Relaxed structures: MnSi

Films of MnSi with (001) faces were cut to different thicknesses. Each has the bulk's composition, and bare surfaces. The in-plane lattice was held at the bulk's, and all atoms relaxed.

The (001) surface of MnSi (P213), 4.5 Å film, spin-polarized, relaxed in PBEsol (VASP):
8
Lattice="4.4716 0 0 0 4.4716 0 0 0 16.2449" pbc="T T F"
Mn 3.839 3.981 6.628
Si 2.889 1.749 6.673
Si 1.572 3.812 7.279
Mn 0.643 1.614 7.467
Mn 2.879 0.622 8.778
Si 3.807 2.895 8.966
Si 0.653 0.487 9.572
Mn 1.603 2.726 9.617

The (001) surface of MnSi (P213), 6.7 Å film, spin-polarized, relaxed in PBEsol (VASP):
12
Lattice="4.4716 0 0 0 4.4716 0 0 0 18.4807" pbc="T T F"
Si 2.893 1.692 6.633
Mn 3.857 3.939 6.608
Si 1.568 3.736 7.348
Mn 0.652 1.566 7.462
Mn 2.851 0.565 8.755
Si 3.795 2.847 8.871
Si 0.677 0.611 9.609
Mn 1.62 2.801 9.726
Mn 3.82 3.802 11.018
Si 2.903 1.5 11.132
Si 1.578 3.928 11.847
Mn 0.615 1.703 11.872

The (001) surface of MnSi (P213), 8.9 Å film, spin-polarized, relaxed in PBEsol (VASP):
16
Lattice="4.4716 0 0 0 4.4716 0 0 0 20.7165" pbc="T T F"
Si 2.898 1.729 6.63
Mn 3.847 3.973 6.589
Si 1.556 3.768 7.355
Mn 0.654 1.591 7.487
Mn 2.842 0.599 8.742
Si 3.793 2.902 8.856
Si 0.682 0.678 9.657
Mn 1.615 2.852 9.72
Mn 3.851 3.856 10.996
Si 2.918 1.557 11.06
Si 1.557 3.805 11.86
Mn 0.606 1.637 11.974
Mn 2.89 0.645 13.23
Si 3.791 2.939 13.362
Si 0.662 0.506 14.087
Mn 1.611 2.734 14.127
